Trigonal NaScS2 from first principles

The starting structure is a calculated one from the Alexandria database (agm003115017).

Method
VASP relaxed the cell in r2SCAN, with PBE PAW potentials (Na_pv, S, Sc_sv), a 520 eV cutoff, Gaussian smearing of 0.02 eV. That geometry also served for the hybrid HSE06 (Quantum ESPRESSO). A copy was also relaxed with PBEsol (VASP).

Computing times, on virtual CPUs of a shared Intel Xeon server
Method | k-points | One run
r2SCAN (VASP) | 9×9×2 | not given
PBEsol (VASP) | 9×9×2 | not given
mBJ (VASP) | 9×9×2 | not given
HSE06 (Quantum ESPRESSO) | 5×5×1 | 3.3 min on 8 CPUs
revM11 (VASP) | 5×5×1 | not given
HSE06+BSE (VASP) | 9×9×2 | not given
One run is the wall time to compute the 8-atom cell from scratch, at fixed geometry with those k-points, plus any analysis of its bands, orbitals and charges, which differs between methods. The time of a method with +BSE in its name includes its semilocal bands and screening, but not the run whose gap it borrows.

The HSE06 k-mesh misses a band edge, which was reached by a step of 0.08 eV along the r2SCAN bands. The formation energy's elemental references include the S8 molecule. Optical values are for the mean permittivity over polarisations, from direct transitions, broadened by 0.1 eV or more, and lack excitons, local fields and phonons. They have a k-mesh of their own (14×14×4), which can leave them a few per cent off. For HSE06 they come from the transitions of r2SCAN, all moved by the difference between the direct gaps, which can jump by a few tenths of an eV where that gap changes its k-point or its bands. The onset of absorption is not the band gap. In tests on known crystals, it was typically 23% too low in PBEsol and 8% too low in r2SCAN, but 9% too high with the hybrid HSE06.

Structure
The crystal is trigonal (P3m1). Its primitive cell in POSCAR format:
NaScS2
1.0
3.7498 0 0
-1.8749 3.2474 0
0 0 13.3138
Na S Sc
2 4 2
Direct
0 0 0.0001
0.3333 0.6667 0.4963
0 0 0.3569
0.3333 0.6667 0.1415
0.3333 0.6667 0.8513
0.6667 0.3333 0.6346
0 0 0.7424
0.6667 0.3333 0.2495

Stability
At 0 K, the machine-learned potential MACE-MPA-0 finds no imaginary vibration in a supercell of 32 atoms.

Properties
Property | r2SCAN | HSE06 | PBEsol
Band gap (eV) | 2.02 | 2.67 | 1.52
Formation energy (eV/atom) | −2.016 | n/a | −1.770
Volume per atom (Å³) | 20.27 | n/a | 19.83
Onset of strong absorption (10 per μm), in eV | 2.93 | 3.70 | 2.48

In r2SCAN the gap is indirect; the valence edge is mainly S p; the conduction edge is mainly Sc d. revM11 typically makes a semiconductor's gap 4.3 eV too wide. The hybrid revM11 in the program VASP disagrees on the band gap, giving 7.72 eV. Excitons were added by the Bethe-Salpeter equation (HSE06+BSE, in VASP), on r2SCAN bands moved rigidly to the gap of HSE06. In tests, such excitons' binding energies lay 10 to 90% above those of published calculations. The ions are held still. In a polar crystal their screening weakens the real binding, at times severalfold if it is well under 1 eV. The equation's k-mesh and limited bands can put its refractive index 5% off, or 10% near the absorption edge. HSE06's gap is often 1 to 3 eV too narrow in a wide-gap crystal, and about 1 eV in a thin film, which puts the excitons too low by as much, and an index up to 15% too high. In HSE06+BSE, the lowest direct exciton's binding energy is 0.40 eV, the onset of strong absorption is 2.87 eV and the mean refractive index at 589 nm is 2.74. The binding energy counts from the smallest direct gap, and that exciton is dark or weak.

Experiment
A sample of this composition has been made, with a cell that fits R-3m (quoted by Havlák et al., 2015).